Relaxed structures: CuBSSe

Films of CuBSSe with (010) faces were cut to different thicknesses. Each has the bulk's composition, and bare surfaces. Indices refer to the conventional cell of the ordered crystal (Cc). The in-plane lattice was held at the bulk's, and all atoms relaxed.

The (010) surface of CuBSSe (Cc), 3.6 Å film, relaxed in HSE06:
8
Lattice="5.9747 0.0732 0 -1.3949 5.6491 0 0 0 15.1176" pbc="T T F"
Se 0.956 3.46 6.042
S 5.063 0.912 6.963
B -0.445 2.693 7.142
Cu 1.491 5.461 7.238
Cu 2.189 2.636 7.88
B -1.143 5.518 7.976
S 4.365 3.737 8.154
Se 1.654 0.636 9.075

The (010) surface of CuBSSe (Cc), 3.6 Å film, relaxed in PBEsol:
8
Lattice="5.949 0 0 -1.4579 5.6327 0 0 0 15.1176" pbc="T T F"
Se 0.922 3.476 6.061
S 5.005 0.806 6.973
B -0.46 2.652 7.176
Cu 1.416 5.433 7.285
Cu 2.145 2.616 7.833
B -1.189 5.469 7.942
S 4.276 3.622 8.145
Se 1.651 0.66 9.056

The (010) surface of CuBSSe (Cc), 3.6 Å film, relaxed in r2SCAN:
8
Lattice="5.9843 0.0197 0 -1.448 5.6637 0 0 0 15.1176" pbc="T T F"
Se 0.937 3.48 6.059
S 5.046 0.845 6.973
B -0.467 2.684 7.157
Cu 1.45 5.46 7.271
Cu 2.174 2.628 7.847
B -1.191 5.516 7.961
S 4.322 3.676 8.144
Se 1.661 0.648 9.058

The (010) surface of CuBSSe (Cc), 7.2 Å film, relaxed in HSE06:
16
Lattice="5.9747 0.0732 0 -1.3949 5.6491 0 0 0 18.7186" pbc="T T F"
Se 0.967 3.365 6.052
S 5.211 0.882 6.819
Cu 1.784 5.436 6.841
B -0.472 2.682 7.136
Cu 2.008 2.934 8.218
S 4.307 3.672 8.256
B 4.463 5.618 8.377
Se 1.836 0.538 8.644
Se 4.823 0.575 10.075
B 1.476 5.581 10.342
Cu 4.995 2.971 10.5
S 1.32 3.635 10.463
B 2.515 2.718 11.582
S 2.224 0.845 11.9
Cu -1.203 5.4 11.877
Se 3.954 3.402 12.667

The (010) surface of CuBSSe (Cc), 7.2 Å film, relaxed in PBEsol:
16
Lattice="5.949 0 0 -1.4579 5.6327 0 0 0 18.7186" pbc="T T F"
Se 0.955 3.345 6.105
S 5.164 0.802 6.84
Cu 1.751 5.344 6.955
B -0.49 2.666 7.216
Cu 1.916 2.921 8.264
S 4.216 3.583 8.305
B 4.368 5.53 8.391
Se 1.835 0.542 8.63
Se 4.809 0.542 10.089
B 1.394 5.53 10.327
S 1.242 3.583 10.414
Cu 4.891 2.921 10.455
B 2.484 2.666 11.503
Cu -1.223 5.344 11.763
S 2.19 0.802 11.879
Se 3.929 3.345 12.614

The (010) surface of CuBSSe (Cc), 7.2 Å film, relaxed in r2SCAN:
16
Lattice="5.9843 0.0197 0 -1.448 5.6637 0 0 0 18.7186" pbc="T T F"
Se 0.959 3.367 6.082
S 5.191 0.826 6.826
Cu 1.76 5.391 6.914
B -0.496 2.682 7.168
Cu 1.967 2.938 8.24
S 4.27 3.624 8.279
B 4.418 5.583 8.38
Se 1.846 0.544 8.63
Se 4.839 0.553 10.089
B 1.425 5.573 10.339
S 1.277 3.614 10.44
Cu 4.959 2.948 10.479
B 2.496 2.692 11.551
Cu -1.232 5.381 11.805
S 2.199 0.816 11.892
Se 3.951 3.377 12.637

The (010) surface of CuBSSe (Cc), 10.8 Å film, relaxed in HSE06:
24
Lattice="5.9747 0.0732 0 -1.3949 5.6491 0 0 0 22.3196" pbc="T T F"
Se 1.015 3.35 6.028
S 5.22 0.868 6.824
Cu 1.783 5.428 6.858
B -0.436 2.67 7.099
Cu 2.025 2.936 8.205
S 4.314 3.66 8.171
B 4.467 5.59 8.375
Se 1.83 0.537 8.664
Se 4.83 0.54 10.093
Cu 5.244 2.901 10.142
S 1.396 3.654 10.399
B 1.456 5.593 10.362
S 2.094 0.83 11.92
B 2.154 2.768 11.957
Cu 5.941 0.076 12.178
Se 4.133 3.365 12.227
Se 1.132 3.362 13.656
B 5.164 2.765 13.944
Cu 2.723 0.111 14.115
S 5.011 0.835 14.149
B -1.133 5.494 15.22
Cu 2.481 2.603 15.462
S 4.523 3.693 15.496
Se 1.712 0.526 16.291

The (010) surface of CuBSSe (Cc), 10.8 Å film, relaxed in PBEsol:
24
Lattice="5.949 0 0 -1.4579 5.6327 0 0 0 22.3196" pbc="T T F"
Se 0.985 3.34 6.104
S 5.18 0.783 6.901
Cu 1.756 5.331 7.013
B -0.44 2.649 7.242
S 4.205 3.565 8.238
Cu 1.895 2.914 8.264
B 4.376 5.484 8.434
Se 1.834 0.54 8.691
Cu 5.206 2.812 10.093
Se 4.838 0.492 10.164
S 1.329 3.626 10.385
B 1.386 5.565 10.39
S 2.058 0.809 11.935
B 2.115 2.748 11.929
Se 4.109 3.309 12.155
Cu 4.477 5.628 12.227
Se 1.105 3.356 13.629
B 5.105 2.667 13.885
Cu 2.623 0.098 14.056
S 4.934 0.749 14.082
B -1.169 5.465 15.077
Cu 2.485 2.514 15.306
S 4.451 3.6 15.418
Se 1.714 0.524 16.216

The (010) surface of CuBSSe (Cc), 10.8 Å film, relaxed in r2SCAN:
24
Lattice="5.9843 0.0197 0 -1.448 5.6637 0 0 0 22.3196" pbc="T T F"
Se 0.997 3.355 6.066
S 5.203 0.808 6.856
Cu 1.761 5.378 6.951
B -0.455 2.666 7.157
Cu 1.973 2.941 8.228
S 4.272 3.608 8.206
B 4.425 5.545 8.397
Se 1.843 0.546 8.668
Se 4.854 0.508 10.132
Cu 5.233 2.85 10.117
S 1.35 3.644 10.385
B 1.408 5.593 10.375
S 2.074 0.812 11.934
B 2.132 2.761 11.945
Se 4.13 3.34 12.187
Cu 4.509 5.682 12.202
Se 1.119 3.377 13.651
B 5.149 2.714 13.923
Cu 2.697 0.109 14.092
S 4.996 0.776 14.114
B -1.179 5.498 15.163
Cu 2.485 2.546 15.369
S 4.479 3.64 15.464
Se 1.721 0.523 16.253

The (010) surface of CuBSSe (Cc), 14.4 Å film, relaxed in HSE06:
32
Lattice="5.9747 0.0732 0 -1.3949 5.6491 0 0 0 25.9207" pbc="T T F"
Se 1.025 3.333 5.998
S 5.228 0.859 6.78
Cu 1.798 5.413 6.806
B -0.432 2.659 7.064
S 4.326 3.651 8.147
Cu 2.035 2.931 8.186
B 4.479 5.584 8.333
Se 1.844 0.527 8.606
Se 4.843 0.536 10.046
Cu 5.242 2.901 10.146
B 1.471 5.593 10.302
S 1.397 3.651 10.391
S 2.098 0.822 11.843
B 2.149 2.753 11.955
Cu 5.957 0.09 12.123
Se 4.12 3.374 12.244
Se 1.133 3.337 13.676
Cu 2.969 0.053 13.798
B 5.137 2.789 13.966
S 5.085 0.859 14.077
S 4.385 3.688 15.53
B 4.458 5.629 15.619
Cu 2.254 2.865 15.774
Se 1.856 0.5 15.874
Se 4.832 0.564 17.315
B 1.491 5.548 17.588
Cu 5.022 2.967 17.735
S 1.339 3.615 17.774
B 2.555 2.696 18.856
S 2.241 0.822 19.14
Cu -1.189 5.376 19.115
Se 4.012 3.369 19.923

The (010) surface of CuBSSe (Cc), 14.4 Å film, relaxed in PBEsol:
32
Lattice="5.949 0 0 -1.4579 5.6327 0 0 0 25.9207" pbc="T T F"
Se 0.997 3.314 6.113
S 5.181 0.771 6.877
Cu 1.765 5.313 6.994
B -0.447 2.635 7.23
Cu 1.919 2.907 8.284
S 4.219 3.554 8.253
B 4.381 5.478 8.414
Se 1.839 0.526 8.661
Se 4.836 0.494 10.128
Cu 5.203 2.818 10.142
S 1.334 3.613 10.418
B 1.394 5.558 10.358
S 2.064 0.789 11.891
B 2.116 2.718 11.971
Cu 5.936 0.021 12.153
Se 4.101 3.325 12.218
Se 1.126 3.325 13.703
Cu 2.962 0.021 13.768
B 5.091 2.718 13.95
S 5.038 0.789 14.03
S 4.308 3.613 15.503
B 4.368 5.558 15.563
Se 1.862 0.494 15.793
Cu 2.228 2.818 15.779
Se 4.814 0.526 17.259
B 1.407 5.478 17.506
Cu 4.893 2.907 17.637
S 1.244 3.554 17.667
B 2.527 2.635 18.691
Cu -1.209 5.313 18.926
S 2.207 0.771 19.044
Se 3.972 3.314 19.808

The (010) surface of CuBSSe (Cc), 14.4 Å film, relaxed in r2SCAN:
32
Lattice="5.9843 0.0197 0 -1.448 5.6637 0 0 0 25.9207" pbc="T T F"
Se 1.002 3.337 6.051
S 5.209 0.797 6.823
Cu 1.774 5.361 6.914
B -0.455 2.654 7.134
Cu 1.983 2.933 8.222
S 4.284 3.598 8.199
B 4.434 5.539 8.366
Se 1.854 0.533 8.624
Se 4.862 0.506 10.093
Cu 5.234 2.851 10.138
B 1.421 5.591 10.328
S 1.355 3.637 10.396
S 2.082 0.798 11.872
B 2.132 2.738 11.962
Cu 5.969 0.039 12.141
Se 4.121 3.354 12.224
Se 1.129 3.344 13.697
Cu 2.977 0.029 13.779
S 5.074 0.808 14.048
B 5.125 2.748 13.958
S 4.347 3.646 15.525
B 4.413 5.601 15.593
Se 1.87 0.496 15.828
Cu 2.242 2.841 15.782
Se 4.846 0.543 17.296
B 1.442 5.529 17.554
Cu 4.975 2.943 17.698
S 1.292 3.588 17.721
B 2.537 2.664 18.787
Cu -1.218 5.351 19.007
S 2.217 0.787 19.098
Se 3.995 3.347 19.87
